Cd6Zn4Se2Te5S3 (Pm)

Cd6Zn4Se2Te5S3 was modelled from Cd3Zn2SeTe4 (R3m; itself made from CdTe by substitution) by replacing 37.5% of the Te by S in an ordered pattern.

Structure relaxed by PBEsol in the program VASP. Also run on that structure: the hybrid HSE06 (VASP). Relaxed separately: the machine-learned potential MACE-MPA-0.

Computing times, on virtual CPUs of a shared Intel Xeon server
Method | k-points | One run
PBEsol (VASP) | 5×3×1 | not given
r2SCAN (GPAW) | 5×3×1 | 25 min on 8 CPUs
HSE06 (VASP) | 3×2×1 | not given
MACE-MPA-0 | n/a | under 1 s on 1 CPU
One run is the wall time to compute the 20-atom cell from scratch, at fixed geometry with those k-points, plus any analysis of its bands, orbitals and charges, which differs between methods.

Spin-orbit coupling is left out of the properties listed below, though the crystal holds Te. The formation energy's elemental references include the S8 molecule.

The crystal is monoclinic (Pm). Its primitive cell in fractional coordinates:
a, b, c = 4.269, 7.361, 17.663 Å; α, β, γ = 97.71°, 90°, 90°
Zn 0.5 0.9176 0.1972
Zn 0 0.3834 0.2074
Zn 0.5 0.0707 0.7928
Zn 0 0.6211 0.7923
Se 0 0.8407 0.5489
Se 0.5 0.3596 0.5459
Cd 0 0.0155 0.0216
Cd 0.5 0.4963 0.9991
Cd 0 0.7707 0.3984
Cd 0.5 0.3233 0.3966
Cd 0 0.1964 0.5921
Cd 0.5 0.7058 0.6086
S 0 0.0585 0.1649
S 0 0.439 0.3414
S 0.5 0.7496 0.7534
Te 0.5 0.5506 0.1583
Te 0.5 0.9521 0.3451
Te 0 0.2509 0.7517
Te 0.5 0.1345 0.9433
Te 0 0.6637 0.941

Method | Band gap (eV) | Formation energy (eV/atom) | Volume per atom (Å³) | Bulk modulus (GPa)
PBEsol | 0.09 | −0.461 | 27.50 | n/a
HSE06 | 1.06 | n/a | n/a | n/a
MACE-MPA-0 | n/a | −0.539 | 29.31 | 41

The PBEsol gap is so narrow that the bands may be crossed or inverted.

At 0 K, MACE-MPA-0 finds no imaginary vibration in a supercell of 40 atoms. Its PBEsol energy of mixing from Cd3Zn2SeTe4 and Cd3Zn2SeS4 in the R3m structure is +30 meV/atom.